Relaxed structures from a DFT study of As on N's site in Si3N4 (P31c)

They can include metastable forms and reference structures, such as a clean host or a free molecule. Learned potentials proposed many of the starting structures, and made any amorphous part.

A periodic cell (AsN95Si72, charge +1, atomic moments summing to 0.6 μB), relaxed in r2SCAN:
168
Lattice="0 13.4278 0 11.6288 6.7139 0 -3.8763 6.7139 -11.2395" pbc="T T T"
Si -2.277 10.556 -11.229
Si -0.231 19.607 -11.237
Si 7.527 19.592 -11.224
Si 2.524 23.603 -11.237
N -2.79 8.87 -11.058
N 1.212 15.579 -11.05
N 1.251 11.329 -11.007
N -2.454 13.391 -11.017
N 5.316 13.403 -11.038
N -2.637 17.989 -11.016
N 1.419 20.127 -11.025
N 5.08 22.277 -11.022
As 4.741 17.569 -10.879
N 2.234 17.83 -9.754
N 2.722 9.358 -9.708
N -1.667 11.105 -9.699
N 2.866 13.144 -9.708
N -1.148 16.032 -9.714
N -1.037 19.853 -9.711
N 6.744 19.857 -9.682
N 6.066 24.535 -9.72
Si 1.336 12.317 -9.587
Si -1.613 12.848 -9.594
Si 6.133 12.84 -9.607
N 0.016 13.434 -9.595
N 7.776 13.381 -9.594
Si 0.331 15.132 -9.612
N 6.677 15.954 -9.615
Si -2.543 18.985 -9.604
Si 2.254 19.586 -9.603
Si 4.189 21.882 -9.585
Si 8.126 15.055 -9.534
N 3.874 20.19 -9.53
Si 5.224 19.122 -9.369
N 0.023 8.947 -8.748
N 3.919 15.698 -8.718
N 7.77 22.384 -8.746
Si -0.217 7.262 -8.425
Si 1.585 9.612 -8.429
Si -1.317 9.984 -8.418
Si 3.68 13.99 -8.431
Si -2.283 16.308 -8.434
Si 5.51 16.323 -8.368
Si 2.538 16.709 -8.424
Si 7.566 20.71 -8.41
Si 6.415 23.415 -8.444
N -2.565 8.798 -8.196
N 1.217 11.297 -8.207
N -2.434 13.445 -8.21
N 5.319 13.455 -8.221
N 1.266 15.55 -8.228
N -2.639 17.991 -8.216
N 1.422 20.141 -8.21
N 5.137 22.261 -8.208
N 5.173 18.021 -8.057
N -1.008 7.008 -6.89
N 2.196 9.018 -6.905
N -1.152 10.807 -6.893
N 6.597 10.813 -6.922
N 2.861 13.746 -6.908
N -1.67 15.731 -6.908
N 6.089 15.726 -6.852
N 2.719 17.526 -6.892
N 6.738 20.455 -6.894
Si 2.254 7.285 -6.787
Si 0.321 11.727 -6.784
Si 8.074 11.718 -6.811
N 0.015 13.428 -6.787
N 7.77 13.419 -6.79
Si -1.614 14.001 -6.786
Si 6.139 13.993 -6.785
Si 9.094 14.533 -6.766
Si 1.327 14.552 -6.797
N 3.889 20.133 -6.76
Si 5.202 21.266 -6.783
Si 4.191 18.429 -6.701
N 3.866 11.19 -5.956
N 0.009 17.898 -5.941
N 7.752 17.899 -5.919
Si 5.439 10.541 -5.66
Si -0.203 6.153 -5.622
Si 2.524 10.149 -5.629
Si 3.651 12.876 -5.631
Si -1.34 16.863 -5.641
Si 6.409 16.863 -5.584
Si 1.572 17.244 -5.616
Si 9.327 17.242 -5.62
Si 7.537 19.588 -5.615
N 1.433 6.685 -5.401
N 5.081 8.854 -5.411
N 1.248 11.308 -5.402
N 9.009 11.304 -5.438
N 5.294 13.399 -5.415
N 1.212 15.558 -5.41
N 8.964 15.554 -5.395
N 9.182 20.113 -5.409
N 5.114 17.998 -5.331
N -1.158 2.618 -4.11
N -1.021 6.396 -4.095
N 2.712 9.321 -4.102
N 6.061 11.107 -4.138
N 2.846 13.121 -4.095
N 6.604 16.043 -4.06
N 2.179 17.821 -4.084
N 9.958 17.811 -4.098
N 6.721 19.843 -4.09
Si 2.241 6.125 -3.972
N 3.868 6.7 -3.973
Si 4.174 8.396 -4.001
Si 1.319 12.296 -3.978
Si 9.077 12.305 -4.037
Si 6.109 12.844 -3.997
N 0 13.419 -3.975
N 7.748 13.413 -3.988
Si 0.311 15.121 -3.99
Si 8.068 15.119 -3.97
Si 10.003 19.541 -3.993
Si 5.197 19.023 -3.947
N 0.002 8.929 -3.113
N 7.757 8.945 -3.079
N 3.878 15.676 -3.135
Si 6.353 9.953 -2.885
Si -0.228 7.244 -2.804
Si 7.531 7.247 -2.805
Si 1.576 9.584 -2.819
Si 9.345 9.585 -2.82
Si 3.648 13.991 -2.826
Si 5.445 16.331 -2.806
Si 2.525 16.695 -2.814
Si 10.286 16.688 -2.819
N 8.944 11.287 -2.66
N 1.414 6.715 -2.584
N 5.111 8.786 -2.624
N 1.221 11.27 -2.599
N 5.291 13.467 -2.61
N 1.251 15.53 -2.607
N 9.009 15.532 -2.595
N 5.093 18.014 -2.567
N 9.159 20.106 -2.609
N 10.098 8.92 -1.38
N 6.405 10.892 -1.436
Si 7.867 11.806 -1.435
N 2.726 4.079 -1.272
N 6.723 7.015 -1.275
N 2.193 9.013 -1.283
N 10.58 13.704 -1.267
N 2.853 13.757 -1.275
N 6.031 15.769 -1.264
N 10.473 17.506 -1.286
Si 4.196 5.013 -1.153
N 3.871 6.708 -1.159
Si 10.024 7.206 -1.216
Si 2.243 7.282 -1.168
Si 5.189 7.826 -1.182
Si 0.329 11.683 -1.171
N 0.025 13.373 -1.17
N 7.71 13.487 -1.214
Si 6.08 14.051 -1.176
Si 1.303 14.53 -1.195
Si 9.066 14.557 -1.167
N 0.006 4.478 -0.295
N 3.842 11.204 -0.293
N 7.757 17.909 -0.319
Si 5.405 10.555 -0.054
Si 7.541 6.167 -0.004
Si 10.587 9.855 -0.014
Si 2.517 10.134 -0.001
Si 9.326 17.249 -0.011

A periodic cell (AsN95Si72, charge +3, atomic moments summing to 0.7 μB), relaxed in r2SCAN:
168
Lattice="0 13.4278 0 11.6288 6.7139 0 -3.8763 6.7139 -11.2395" pbc="T T T"
Si -1.394 16.853 -11.232
Si -0.245 19.629 -11.225
N -2.917 8.935 -11.098
N 1.207 15.584 -11.057
N 1.253 11.333 -11.015
N -2.447 13.387 -11.03
N 5.299 13.412 -11.022
N -2.653 18.016 -11.016
N 1.421 20.115 -11.031
N 5.095 22.289 -11.022
As 4.262 17.15 -10.764
N 2.463 17.785 -9.86
N 2.721 9.336 -9.717
N -1.667 11.114 -9.701
N 2.857 13.15 -9.705
N -1.161 16.037 -9.713
N 6.64 16.029 -9.662
N 6.728 19.803 -9.725
N -1.058 19.873 -9.712
N 6.067 24.538 -9.717
Si 1.328 12.318 -9.59
Si 6.117 12.834 -9.598
Si -1.615 12.863 -9.592
N 0.012 13.44 -9.6
N 7.754 13.404 -9.586
Si 0.315 15.136 -9.617
Si -2.561 18.997 -9.594
Si 2.289 19.622 -9.63
N 3.91 20.17 -9.582
Si 4.206 21.886 -9.596
Si 8.085 15.067 -9.49
Si 5.212 19.058 -9.455
N 0.022 8.944 -8.76
N 7.755 22.368 -8.763
N 3.923 15.673 -8.645
Si -0.215 7.262 -8.431
Si 1.585 9.614 -8.436
Si -1.31 9.99 -8.417
Si 3.674 13.952 -8.408
Si -2.303 16.305 -8.431
Si 5.519 16.316 -8.352
Si 2.548 16.672 -8.368
Si 7.541 20.69 -8.427
Si 6.413 23.414 -8.443
N -2.576 8.813 -8.198
N 1.21 11.296 -8.215
N -2.452 13.443 -8.216
N 5.319 13.451 -8.207
N 1.249 15.565 -8.231
N -2.655 17.992 -8.213
N 1.429 20.107 -8.236
N 5.133 22.259 -8.212
N 5.144 18.009 -8.11
N -1.005 7.015 -6.898
N 2.187 9.014 -6.913
N -1.152 10.81 -6.897
N 6.595 10.811 -6.919
N 2.841 13.738 -6.899
N -1.686 15.735 -6.904
N 6.119 15.727 -6.859
N 2.705 17.547 -6.895
N 6.723 20.437 -6.91
Si 2.249 7.283 -6.796
Si 0.319 11.732 -6.786
Si 8.069 11.716 -6.797
N 0.001 13.432 -6.796
N 7.774 13.421 -6.781
Si -1.63 14.005 -6.789
Si 6.142 13.99 -6.773
Si 9.098 14.536 -6.759
Si 1.31 14.552 -6.792
N 3.883 20.139 -6.787
Si 5.2 21.268 -6.789
Si 4.185 18.446 -6.718
N 3.862 11.192 -5.955
N -0.007 17.902 -5.94
N 7.757 17.905 -5.926
Si 5.433 10.542 -5.663
Si -0.208 6.159 -5.625
Si 2.517 10.149 -5.633
Si 3.643 12.874 -5.621
Si -1.354 16.864 -5.633
Si 6.421 16.869 -5.587
Si 1.555 17.258 -5.611
Si 9.331 17.25 -5.621
Si 7.535 19.593 -5.623
N 1.431 6.682 -5.413
N 5.083 8.854 -5.412
N 1.246 11.314 -5.405
N 8.994 11.303 -5.41
N 5.287 13.408 -5.408
N 1.206 15.569 -5.414
N 8.966 15.562 -5.395
N 5.121 18.008 -5.364
N 9.174 20.125 -5.408
N -1.161 2.626 -4.093
N -1.022 6.412 -4.099
N 2.708 9.329 -4.102
N 6.061 11.116 -4.136
N 2.843 13.126 -4.085
N 6.601 16.045 -4.068
N 2.18 17.831 -4.089
N 9.95 17.828 -4.098
N 6.721 19.855 -4.097
Si 2.244 6.136 -3.98
N 3.872 6.708 -3.982
Si 4.17 8.406 -4.005
Si 1.314 12.302 -3.982
Si 9.082 12.322 -4.022
Si 6.108 12.852 -3.995
N -0.002 13.429 -3.977
N 7.748 13.421 -3.967
Si 0.308 15.126 -3.998
Si 8.069 15.131 -3.971
Si 5.198 19.031 -3.965
Si 10 19.556 -3.996
N -0.001 8.953 -3.121
N 7.762 8.96 -3.067
N 3.876 15.679 -3.135
Si 6.362 9.952 -2.91
Si -0.222 7.27 -2.822
Si 7.527 7.254 -2.81
Si 1.572 9.604 -2.822
Si 9.342 9.607 -2.815
Si 3.65 13.997 -2.827
Si 5.445 16.337 -2.815
Si 2.528 16.705 -2.827
Si 10.281 16.708 -2.823
N 1.416 6.731 -2.594
N 5.11 8.808 -2.621
N 1.219 11.291 -2.593
N 8.974 11.309 -2.61
N 5.29 13.46 -2.6
N 1.237 15.553 -2.608
N 9.002 15.551 -2.595
N 5.097 18.02 -2.585
N 9.162 20.14 -2.608
N 6.424 10.921 -1.432
Si 7.91 11.836 -1.403
N 2.738 4.092 -1.284
N 6.722 7.021 -1.278
N 2.189 9.029 -1.284
N 10.014 8.982 -1.307
N 10.583 13.729 -1.286
N 2.848 13.786 -1.26
N 6.034 15.769 -1.271
N 10.464 17.528 -1.29
Si 4.214 5.024 -1.167
N 3.872 6.716 -1.168
Si 9.989 7.216 -1.196
Si 2.247 7.296 -1.181
Si 5.189 7.825 -1.192
Si 0.314 11.703 -1.175
N 0.002 13.406 -1.169
N 7.727 13.492 -1.175
Si 6.081 14.058 -1.18
Si 1.295 14.531 -1.226
Si 9.08 14.587 -1.171
N -0.001 4.514 -0.346
N 3.828 11.219 -0.259
N 7.754 17.912 -0.314
Si 10.902 9.735 -0.074
Si 5.362 10.541 -0.1
Si 1.626 3.931 -0.007
Si 7.528 6.166 0
Si 11.407 12.908 -0.019
Si 6.402 16.887 0
Si 9.327 17.263 -0.011

A periodic cell (AsN47Si36, charge -2), relaxed in r2SCAN:
84
Lattice="3.8763 -6.7139 5.6197 -7.7525 0 5.6197 -3.8763 -6.7139 -5.6197" pbc="T T T"
N -3.84 -6.762 -3.99
N -2.652 -8.856 -2.64
N -6.322 -6.689 -2.615
N -2.584 -4.634 -2.598
N -5.178 -9.246 -1.414
N -1.556 -11.178 -1.346
Si -3.684 -8.369 -1.334
N -3.917 -6.659 -1.255
N -8.772 -6.424 -1.286
N -1.046 -6.441 -1.254
N -5.585 -4.389 -1.272
N -1.167 -2.63 -1.3
Si -5.533 -6.106 -1.178
Si -2.568 -5.607 -1.159
Si -6.22 -9.686 -0.08
Si -1.231 -10.117 -0.006
Si -7.975 -7.294 -0.02
Si -0.249 -7.322 0.041
Si -5.262 -3.233 -0.028
Si -2.329 -2.878 -0.034
N -6.358 -6.736 0.195
N -2.71 -4.558 0.185
As -2.97 -8.992 0.572
N -5.692 -9.054 1.52
N -8.781 -7.038 1.513
N -5.082 -4.031 1.5
N -1.665 -2.314 1.468
N -1.082 -10.892 1.578
Si -10.291 -7.878 1.597
Si -5.545 -7.305 1.626
N -0.898 -7 1.59
Si -3.64 -4.947 1.615
Si -1.601 -0.592 1.635
Si 0.364 -11.789 1.658
N -3.997 -6.604 1.669
Si -2.465 -7.37 2.29
N -3.875 -11.192 2.527
N -7.755 -4.506 2.493
N 0.013 -4.443 2.513
Si -4.084 -12.873 2.811
Si -2.296 -10.499 2.794
Si -5.255 -10.176 2.78
Si -7.998 -6.197 2.824
Si -6.192 -3.835 2.795
Si 1.605 -3.832 2.803
Si -9.088 -3.46 2.798
Si -1.403 -3.444 2.757
Si -0.134 -6.131 2.853
N -6.5 -11.366 2.978
N -6.382 -6.746 3.034
N 1.488 -6.708 3.018
N -2.731 -4.472 2.976
N -6.542 -2.155 3.045
N -2.588 -8.857 3.252
Si -2.525 -5.842 4.112
N -5.049 -9.409 4.342
N -5.597 -4.44 4.317
Si -6.424 -12.331 4.417
Si 2.303 -6.172 4.43
Si -5.543 -6.178 4.451
N -0.817 -6.237 4.452
Si -7.434 -1.737 4.453
Si -3.615 -8.47 4.55
N -3.973 -6.793 4.556
N -7.71 -8.994 5.296
N -0.017 -8.915 5.297
N -3.907 -2.258 5.269
Si -6.164 -9.647 5.62
Si -0.166 -7.214 5.648
Si -5.219 -3.323 5.588
N -2.696 -4.656 5.703
N -6.534 -11.336 5.826
N -6.357 -6.761 5.839
N 1.494 -6.749 5.834
N -6.506 -2.168 5.818
N -2.678 -8.853 5.923
N -5.547 -9.053 7.141
N -5.025 -4.122 7.123
Si -5.492 -7.306 7.235
N -1 -7.045 7.177
Si -3.529 -5.044 7.159
Si -2.544 -7.84 7.293
N -3.862 -6.738 7.281
N -3.835 -6.759 10.083

A periodic cell (AsN47Si36, charge +4), relaxed in HSE06:
84
Lattice="3.8763 -6.7139 5.6197 -7.7525 0 5.6197 -3.8763 -6.7139 -5.6197" pbc="T T T"
N -3.88 -6.729 -3.94
N -2.626 -8.839 -2.569
N -6.325 -6.648 -2.589
N -2.594 -4.592 -2.584
N -1.671 -11.153 -1.275
N -5.058 -9.303 -1.296
Si -3.631 -8.323 -1.317
N -1.026 -6.409 -1.29
N -8.758 -6.278 -1.268
N -1.166 -2.597 -1.278
Si -5.52 -6.108 -1.151
N -5.567 -4.384 -1.242
N -3.865 -6.673 -1.134
Si -2.518 -5.557 -1.145
Si -0.759 -10.368 -0.076
Si -6.307 -9.567 -0.068
Si -7.997 -7.212 -0.001
Si -0.212 -7.223 -0.024
Si -5.216 -3.254 0.041
Si -2.304 -2.866 -0.004
N -6.322 -6.772 0.208
N -2.655 -4.555 0.226
As -3.778 -10.337 0.431
N -5.381 -9.102 1.413
N -8.807 -6.967 1.512
N -1.02 -7.02 1.511
N -5.04 -4.102 1.542
N -1.687 -2.3 1.537
N -1.149 -10.819 1.556
Si -10.301 -7.83 1.628
Si -5.479 -7.278 1.618
N -3.853 -6.702 1.635
Si -3.561 -4.967 1.635
Si -1.644 -0.574 1.641
Si 0.317 -11.771 1.74
Si -2.519 -7.688 1.873
N -3.832 -11.094 2.419
N -7.738 -4.472 2.499
N 0.019 -4.472 2.537
Si -4.087 -12.867 2.796
Si -7.967 -6.152 2.795
Si -0.206 -6.159 2.829
Si -6.176 -3.812 2.817
Si 1.594 -3.825 2.81
Si -1.353 -3.465 2.753
Si -9.068 -3.424 2.822
Si -2.21 -10.492 2.873
Si -5.261 -10.133 2.864
N -6.519 -11.277 3.008
N -6.328 -6.746 3.003
N 1.413 -6.714 3.019
N -2.621 -4.603 3.02
N -6.533 -2.126 3.046
N -2.63 -8.829 3.084
N -1.044 -6.415 4.334
N -5.568 -4.412 4.338
Si -6.466 -12.302 4.407
N -5.016 -9.329 4.355
N -3.876 -6.712 4.445
Si 2.236 -6.209 4.437
Si -5.508 -6.139 4.434
Si -2.569 -5.587 4.445
Si -3.549 -8.394 4.519
Si -7.44 -1.711 4.461
N -7.759 -8.898 5.275
N -0.003 -8.943 5.322
N -3.95 -2.191 5.3
Si -6.153 -9.485 5.636
Si -0.239 -7.269 5.623
Si -5.276 -3.283 5.615
N -6.822 -11.185 5.758
N -6.316 -6.763 5.823
N 1.404 -6.718 5.846
N -2.691 -4.54 5.811
N -2.615 -8.81 5.872
N -6.534 -2.122 5.858
N -5.039 -4.081 7.15
N -5.536 -9.02 7.157
N -1.035 -6.967 7.154
Si -3.579 -5.002 7.237
Si -2.555 -7.816 7.293
Si -5.491 -7.281 7.261
N -3.869 -6.694 7.271
N -3.871 -6.719 10.081

A periodic cell (AsN47Si36, charge +3, net moment 1 μB), relaxed in HSE06:
84
Lattice="3.8763 -6.7139 5.6197 -7.7525 0 5.6197 -3.8763 -6.7139 -5.6197" pbc="T T T"
N -3.884 -6.742 -3.949
N -2.651 -8.848 -2.594
N -6.328 -6.673 -2.584
N -2.578 -4.607 -2.585
N -5.188 -9.221 -1.41
Si -3.708 -8.307 -1.39
N -1.629 -11.163 -1.294
N -8.795 -6.351 -1.252
N -1.03 -6.417 -1.278
N -1.17 -2.606 -1.289
N -3.882 -6.653 -1.165
Si -5.53 -6.104 -1.153
N -5.546 -4.388 -1.231
Si -2.525 -5.565 -1.142
Si -0.742 -10.409 -0.065
Si -6.277 -9.591 -0.093
Si -8.003 -7.232 0.017
Si -0.228 -7.241 -0.005
Si -5.221 -3.257 0.041
Si -2.318 -2.869 -0.023
N -6.335 -6.759 0.215
N -2.662 -4.557 0.224
As -3.538 -9.746 0.488
N -5.292 -9.08 1.385
N -8.815 -6.976 1.526
N -1.044 -7.038 1.516
N -5.035 -4.102 1.547
N -1.688 -2.309 1.502
N -1.131 -10.833 1.579
Si -10.308 -7.843 1.617
Si -5.473 -7.247 1.619
Si -3.562 -4.987 1.637
Si -1.655 -0.582 1.637
N -3.856 -6.697 1.655
Si 0.319 -11.783 1.752
Si -2.554 -7.799 1.779
N -7.734 -4.483 2.5
N 0.003 -4.481 2.548
N -3.842 -11.167 2.586
Si -1.377 -3.47 2.728
Si -4.093 -12.877 2.827
Si -7.976 -6.161 2.808
Si -0.235 -6.175 2.826
Si -6.172 -3.82 2.818
Si 1.581 -3.837 2.82
Si -9.064 -3.434 2.814
Si -2.246 -10.525 2.884
Si -5.212 -10.175 2.868
N -6.518 -11.279 3.009
N -6.337 -6.754 3.01
N 1.398 -6.717 3.016
N -2.627 -4.616 3.017
N -6.537 -2.137 3.048
N -2.617 -8.84 3.124
N -5.037 -9.306 4.347
N -1.047 -6.419 4.345
N -5.57 -4.42 4.343
Si -6.472 -12.319 4.405
Si -5.511 -6.152 4.44
Si 2.225 -6.209 4.433
Si -2.567 -5.596 4.445
Si -3.549 -8.399 4.522
N -3.88 -6.714 4.462
Si -7.445 -1.719 4.458
N -7.773 -8.916 5.288
N -0.014 -8.939 5.32
N -3.936 -2.212 5.362
Si -6.157 -9.486 5.629
Si -0.242 -7.261 5.633
Si -5.272 -3.298 5.627
N -6.809 -11.201 5.763
N -6.327 -6.775 5.826
N 1.404 -6.729 5.839
N -2.681 -4.55 5.811
N -6.532 -2.134 5.848
N -2.631 -8.826 5.888
N -5.539 -9.027 7.155
N -1.036 -6.984 7.169
Si -3.575 -5.006 7.238
N -5.05 -4.102 7.156
Si -2.556 -7.824 7.297
Si -5.498 -7.285 7.265
N -3.873 -6.7 7.278
N -3.884 -6.731 10.079

A periodic cell (AsN47Si36, charge +2), relaxed in HSE06:
84
Lattice="3.8763 -6.7139 5.6197 -7.7525 0 5.6197 -3.8763 -6.7139 -5.6197" pbc="T T T"
N -3.882 -6.755 -3.969
N -2.662 -8.846 -2.598
N -6.331 -6.674 -2.596
N -2.556 -4.621 -2.591
N -5.258 -9.197 -1.48
Si -3.748 -8.342 -1.373
N -1.596 -11.181 -1.316
N -8.799 -6.365 -1.25
N -1.029 -6.419 -1.27
N -1.17 -2.606 -1.303
N -3.895 -6.652 -1.206
Si -5.527 -6.101 -1.169
N -5.557 -4.384 -1.237
Si -2.54 -5.584 -1.148
Si -6.239 -9.588 -0.124
Si -0.773 -10.426 -0.042
Si -7.997 -7.237 0.021
Si -0.24 -7.242 0.013
Si -5.232 -3.254 0.03
Si -2.328 -2.871 -0.044
N -6.335 -6.746 0.211
N -2.675 -4.558 0.208
As -3.375 -9.492 0.493
N -5.241 -9.062 1.359
N -8.817 -6.977 1.529
N -1.036 -7.012 1.537
N -5.034 -4.087 1.542
N -1.692 -2.313 1.466
N -1.103 -10.861 1.605
Si -10.31 -7.856 1.62
Si -5.462 -7.241 1.609
Si -3.566 -4.982 1.633
Si -1.656 -0.587 1.629
N -3.859 -6.673 1.685
Si 0.333 -11.802 1.755
Si -2.542 -7.788 1.821
N -7.725 -4.487 2.499
N -3.841 -11.179 2.599
N 0.001 -4.465 2.551
Si -1.396 -3.452 2.721
Si -4.091 -12.871 2.83
Si -5.188 -10.171 2.841
Si -7.976 -6.167 2.813
Si -0.23 -6.153 2.829
Si -6.166 -3.82 2.817
Si 1.579 -3.826 2.827
Si -9.057 -3.439 2.805
Si -2.259 -10.512 2.87
N -6.506 -11.275 2.999
N -6.337 -6.758 3.005
N 1.398 -6.717 3.011
N -2.626 -4.624 3.006
N -6.532 -2.139 3.054
N -2.593 -8.825 3.183
N -5.047 -9.302 4.338
N -1.043 -6.406 4.348
N -5.564 -4.421 4.342
Si -6.47 -12.315 4.4
Si -5.51 -6.156 4.435
Si 2.233 -6.212 4.424
Si -2.567 -5.589 4.442
Si -3.55 -8.402 4.54
N -3.879 -6.713 4.477
Si -7.441 -1.723 4.46
N -7.799 -8.925 5.314
N -0.024 -8.933 5.306
N -3.92 -2.217 5.392
Si -6.171 -9.491 5.619
Si -0.242 -7.254 5.631
Si -5.257 -3.298 5.631
N -6.809 -11.206 5.762
N -6.33 -6.783 5.82
N 1.407 -6.73 5.829
N -2.68 -4.545 5.807
N -6.524 -2.141 5.842
N -2.645 -8.833 5.914
N -5.54 -9.031 7.146
N -1.033 -6.986 7.171
Si -3.571 -5 7.235
N -5.054 -4.108 7.156
Si -2.553 -7.823 7.305
Si -5.499 -7.287 7.261
N -3.873 -6.699 7.281
N -3.877 -6.736 10.072

A periodic cell (AsN47Si36, charge +1, net moment 1 μB), relaxed in HSE06:
84
Lattice="3.8763 -6.7139 5.6197 -7.7525 0 5.6197 -3.8763 -6.7139 -5.6197" pbc="T T T"
N -3.865 -6.763 -3.978
N -2.664 -8.851 -2.64
N -6.328 -6.651 -2.611
N -2.554 -4.628 -2.59
N -1.519 -11.215 -1.374
N -5.223 -9.226 -1.435
Si -3.757 -8.324 -1.433
N -8.771 -6.354 -1.276
N -1.038 -6.436 -1.262
N -1.165 -2.614 -1.295
N -3.906 -6.645 -1.213
Si -5.538 -6.089 -1.168
Si -2.543 -5.585 -1.151
N -5.581 -4.373 -1.234
Si -6.226 -9.566 -0.054
Si -1.04 -10.284 -0.006
Si -0.228 -7.261 0.022
Si -7.983 -7.237 -0.006
Si -5.234 -3.244 0.026
Si -2.322 -2.873 -0.034
N -6.334 -6.731 0.211
N -2.682 -4.56 0.211
As -3.019 -9.281 0.369
N -5.52 -9.019 1.483
N -8.795 -6.991 1.517
N -5.035 -4.072 1.538
N -1.695 -2.31 1.484
N -1.079 -10.898 1.626
Si -10.293 -7.858 1.591
Si -5.511 -7.269 1.638
N -1.025 -6.976 1.551
Si -3.58 -4.982 1.637
Si -1.643 -0.574 1.622
Si 0.369 -11.798 1.704
N -3.895 -6.667 1.701
Si -2.539 -7.718 1.871
N -3.842 -11.136 2.505
N -7.731 -4.486 2.505
N 0.013 -4.458 2.555
Si -1.391 -3.454 2.742
Si -4.09 -12.834 2.802
Si -5.219 -10.136 2.807
Si -7.986 -6.166 2.82
Si -0.205 -6.143 2.836
Si -6.169 -3.825 2.813
Si 1.604 -3.834 2.813
Si -9.064 -3.441 2.805
Si -2.257 -10.51 2.856
N -6.483 -11.303 3.001
N -6.348 -6.717 3.03
N 1.411 -6.733 3.013
N -2.625 -4.627 3.005
N -6.53 -2.143 3.041
N -2.592 -8.817 3.179
N -5.037 -9.327 4.346
N -1.035 -6.397 4.348
N -5.553 -4.415 4.334
Si -6.45 -12.306 4.421
Si 2.275 -6.212 4.409
Si -5.511 -6.146 4.446
Si -3.565 -8.412 4.538
N -3.877 -6.714 4.481
Si -2.566 -5.582 4.452
Si -7.43 -1.73 4.45
N -7.757 -8.945 5.336
N -0.016 -8.932 5.304
N -3.914 -2.21 5.322
Si -6.167 -9.575 5.627
Si -0.227 -7.249 5.623
Si -5.229 -3.288 5.608
N -6.685 -11.258 5.796
N -6.331 -6.755 5.833
N 1.425 -6.729 5.814
N -2.675 -4.542 5.813
N -6.51 -2.148 5.823
N -2.64 -8.822 5.908
N -5.533 -9.037 7.144
N -5.036 -4.097 7.135
N -1.024 -6.983 7.158
Si -3.559 -4.998 7.246
Si -2.547 -7.815 7.301
Si -5.496 -7.298 7.253
N -3.871 -6.699 7.279
N -3.847 -6.753 10.073

A periodic cell (AsN47Si36), relaxed in HSE06:
84
Lattice="3.8763 -6.7139 5.6197 -7.7525 0 5.6197 -3.8763 -6.7139 -5.6197" pbc="T T T"
N -3.862 -6.746 -3.989
N -2.675 -8.851 -2.659
N -6.326 -6.649 -2.614
N -2.56 -4.623 -2.591
N -1.503 -11.191 -1.378
N -5.237 -9.196 -1.439
Si -3.711 -8.342 -1.385
N -8.781 -6.399 -1.277
N -1.034 -6.436 -1.264
N -1.162 -2.617 -1.293
N -3.899 -6.65 -1.22
Si -5.526 -6.095 -1.173
Si -2.545 -5.588 -1.158
N -5.564 -4.375 -1.248
Si -1.137 -10.163 -0.021
Si -6.222 -9.561 -0.041
Si -7.979 -7.252 -0.006
Si -0.222 -7.275 0.018
Si -5.229 -3.248 0.015
Si -2.318 -2.878 -0.029
N -6.332 -6.734 0.207
N -2.679 -4.566 0.21
As -3.123 -9.394 0.395
N -5.663 -9.014 1.548
N -8.785 -7.004 1.521
N -1.025 -6.989 1.543
N -5.031 -4.078 1.532
N -1.689 -2.305 1.481
N -1.072 -10.871 1.597
Si -10.299 -7.851 1.588
Si -5.525 -7.284 1.646
Si -3.578 -5.004 1.635
Si -1.635 -0.566 1.622
Si 0.371 -11.775 1.678
N -3.897 -6.69 1.692
Si -2.545 -7.781 1.796
N -7.733 -4.484 2.502
N -3.863 -11.152 2.583
N 0.007 -4.456 2.559
Si -4.094 -12.84 2.819
Si -2.265 -10.508 2.836
Si -5.237 -10.134 2.822
Si -7.984 -6.166 2.82
Si -0.213 -6.146 2.828
Si -6.168 -3.828 2.807
Si 1.602 -3.828 2.812
Si -9.068 -3.441 2.805
Si -1.392 -3.437 2.756
N -6.487 -11.319 3.017
N -6.342 -6.69 3.034
N 1.414 -6.718 3.017
N -2.624 -4.626 3.002
N -6.533 -2.144 3.034
N -2.568 -8.811 3.176
N -1.03 -6.394 4.349
N -5.554 -4.409 4.333
Si -6.438 -12.312 4.438
N -5.023 -9.313 4.351
Si 2.279 -6.182 4.414
Si -2.561 -5.579 4.45
Si -7.431 -1.724 4.446
Si -3.549 -8.406 4.52
N -3.873 -6.707 4.481
Si -5.507 -6.139 4.452
N -7.709 -8.95 5.321
N -0.009 -8.929 5.308
N -3.916 -2.219 5.302
Si -6.143 -9.594 5.63
Si -0.221 -7.244 5.624
Si -5.228 -3.283 5.605
N -6.577 -11.283 5.822
N -6.33 -6.737 5.84
N 1.429 -6.72 5.814
N -2.671 -4.544 5.815
N -6.51 -2.142 5.816
N -2.633 -8.822 5.901
N -5.036 -4.096 7.131
N -5.528 -9.029 7.152
N -1.021 -6.985 7.159
Si -2.546 -7.816 7.294
Si -5.496 -7.29 7.255
N -3.869 -6.698 7.278
Si -3.555 -4.994 7.252
N -3.85 -6.749 10.075
